Crystal record: ZnTl2Se4 (I-42m)

This crystal was modelled from ZnIn2Se4 (I-42m) by replacing In by Tl.

How was it computed?
Structure relaxed by r2SCAN in our DFT code. Also run on that structure: the hybrid HSE06 (VASP). Relaxed separately: PBEsol (our DFT code).

Computing times, on virtual CPUs of a shared AMD EPYC server
Method | k-points | One run
r2SCAN (our DFT code) | 6×6×6 | 67 s on 1 CPU
PBEsol (our DFT code) | 6×6×6 | 39 s on 1 CPU
r2SCAN+rVV10 (our DFT code) | 6×6×6 | 40 s on 1 CPU
MGGAC (VASP) | 6×6×6 | not given
LC-ωPBE (VASP) | 4×4×4 | not given
HSE06 (VASP) | 4×4×4 | not given
One run is the wall time to compute the 7-atom cell from scratch, at fixed geometry with those k-points, plus any analysis of its bands, orbitals and charges, which differs between methods.

Spin-orbit coupling is left out of the properties listed below, though the crystal holds Tl. For the thermal conductivity, force constants were fitted to randomly displaced supercells, with k-meshes of their own, for the phonons' Boltzmann equation with three-phonon, four-phonon and isotope scattering. The crystal is perfect, ordered and at its 0 K volume, and conduction and scattering by electrons are left out. With r2SCAN or PBEsol, half of about 90 measured crystals came within a fifth and nine in ten within a factor of 2, not counting the softest and most anharmonic, for which no value is given. A learned potential lacks long-range dipole forces, and is typically 10 to 25% from DFT.

Where are the atoms?
The crystal is tetragonal, I-42m (No. 121), with a = 5.935 Å, c = 11.410 Å. Its sites are Zn 2a (0, 0, 0); Se 8i (0.258, 0.258, 0.1038); Tl 4d (0, 1/2, 1/4).

What is known of its stability?
At 0 K, r2SCAN finds no imaginary vibration at the zone centre.

What does the calculation predict?
Property | Method and value
Band gap (eV) | r2SCAN gives 0.37, HSE06 gives 0.79, PBEsol gives 0.00
Formation energy (eV/atom) | r2SCAN gives −0.418, PBEsol gives −0.291
Volume per atom (Å³) | r2SCAN gives 28.71, PBEsol gives 27.59
Mean lattice thermal conductivity at 300 K (W/(m K)) | r2SCAN gives 3.03

In r2SCAN the gap is direct; the valence edge is mainly Se p; the conduction edge is mainly Se p and Tl s. LC-ωPBE typically makes a semiconductor's gap 4.5 eV too wide. The hybrid LC-ωPBE in the program VASP disagrees on the band gap, giving 4.87 eV.